Relaxed structures: CsKH2F4

One point defect at a time was put into strained CsKH2F4: Cs-on-K antisite; Cs vacancy; K-on-Cs antisite. The perfect cell has 32 atoms. Its lattice was held, and the atoms relaxed.

CsKH2F4 (I422), under -1.5% of biaxial strain in the (001) plane, relaxed in PBEsol (Quantum ESPRESSO):
{"group": "I422", "cell": {"a": 5.836, "c": 7.395}, "sites": [["Cs", "2b", 0, 0, 0.5], ["F", "8j", 0.1389, 0.3611, 0.75], ["H", "4d", 0, 0.5, 0.25], ["K", "2a", 0, 0, 0]]}

A neutral Cs-on-K antisite in CsKH2F4 (I422), under -1.5% of biaxial strain in the (001) plane, 32-atom cell, relaxed in PBEsol (Quantum ESPRESSO):
{"group": "I422", "cell": {"a": 8.253, "c": 14.79}, "sites": [["Cs", "2b", 0, 0, 0.5], ["Cs", "4c", 0, 0.5, 0], ["Cs", "4e", 0, 0, 0.2453], ["F", "16k", 0.1074, 0.2643, 0.637], ["F", "16k", 0.1174, 0.2436, 0.1179], ["H", "16k", 0.2393, 0.2536, 0.8724], ["K", "2a", 0, 0, 0], ["K", "4d", 0, 0.5, 0.25]]}

A neutral Cs vacancy in CsKH2F4 (I422), under -1.5% of biaxial strain in the (001) plane, 32-atom cell, spin-polarized, relaxed in PBEsol (Quantum ESPRESSO):
{"group": "I422", "cell": {"a": 8.253, "c": 14.79}, "sites": [["Cs", "2a", 0, 0, 0], ["Cs", "4d", 0, 0.5, 0.25], ["F", "16k", 0.1069, 0.2592, 0.8845], ["F", "16k", 0.1165, 0.2623, 0.381], ["H", "16k", 0.247, 0.2483, 0.1159], ["K", "4c", 0, 0.5, 0], ["K", "4e", 0, 0, 0.3143]]}

A neutral K-on-Cs antisite in CsKH2F4 (I422), under -1.5% of biaxial strain in the (001) plane, 32-atom cell, relaxed in PBEsol (Quantum ESPRESSO):
{"group": "I422", "cell": {"a": 8.253, "c": 14.79}, "sites": [["Cs", "2a", 0, 0, 0], ["Cs", "4d", 0, 0.5, 0.25], ["F", "16k", 0.1039, 0.2445, 0.3858], ["F", "16k", 0.1194, 0.246, 0.8706], ["H", "16k", 0.2424, 0.2483, 0.3786], ["K", "2b", 0, 0, 0.5], ["K", "4c", 0, 0.5, 0], ["K", "4e", 0, 0, 0.2566]]}
